NaVTe3 (C2221)

NaVTe3 was modelled from CsVSe3 (C2221) by replacing Se by Te, then replacing Cs by Na.

The geometry is from PBEsol (our DFT code, 420 eV cutoff) under symmetry constraints. Values from r2SCAN (our DFT code), TM (VASP) and the hybrid HSE06 (our DFT code) follow a separate relaxation.

Computing times, on virtual CPUs of a shared AMD EPYC server
Method | k-points | One run
PBEsol (our DFT code) | 5×5×5 | 88 s on 1 CPU
r2SCAN (our DFT code) | 5×5×5 | 76 s on 1 CPU
TM (VASP) | 5×5×5 | not given
HSE06 (our DFT code) | 5×5×5 | 90 s on 8 CPUs
PBEsol+DMFT (w2dynamics) | 6×6×6 | not given
One run is the wall time to compute the 10-atom cell from scratch, at fixed geometry with those k-points, plus any analysis of its bands, orbitals and charges, which differs between methods. DMFT's k-points and times are for primitive cells, which can have fewer atoms, and one run covers its bands and all the iterations of its loop.

A machine-learned potential finds that this structure, once disturbed, distorts and gains at least 34 meV per atom. TM is Tao and Mo's meta-GGA, which comes from an expansion of the density matrix.

data_NaVTe3
_symmetry_space_group_name_H-M 'C2221'
_symmetry_Int_Tables_number 20
_cell_length_a 7.227
_cell_length_b 12.894
_cell_length_c 5.938
_cell_angle_alpha 90
_cell_angle_beta 90
_cell_angle_gamma 90
loop_
_atom_site_label
_atom_site_fract_x
_atom_site_fract_y
_atom_site_fract_z
V1 0.4404 0 0
Te1 0 0.333 0.25
Te2 0.2372 0.0805 0.2976
Na1 0 0.1642 0.75

Property | Method and value
Formation energy (eV/atom) | PBEsol gives −0.384, r2SCAN gives −0.468, TM gives −0.406, HSE06 gives −0.444
Volume per atom (Å³) | PBEsol gives 27.67, r2SCAN gives 30.25, TM gives 28.27, HSE06 gives 30.53
Highest TO phonon at Γ (cm⁻¹) | PBEsol gives 301, r2SCAN gives 297, HSE06 gives 311

It has no band gap in PBEsol. The machine-learned potential MACE-MPA-0 has no result, as it relaxes the crystal to another structure. Dynamical mean-field theory (PBEsol+DMFT in w2dynamics; U = 4.9 eV and J = 0.64 eV on V d; a static U of 2 eV on Te p) describes the paramagnet at 600 K. Such results depend on U and J, and some true Mott insulators stay metals. The paramagnet is a Fermi liquid. It has a mass enhancement of 1.3 and no large unscreened d moment.

At 0 K, PBEsol finds it unstable, with imaginary vibration at the zone centre (down to 25i cm⁻¹).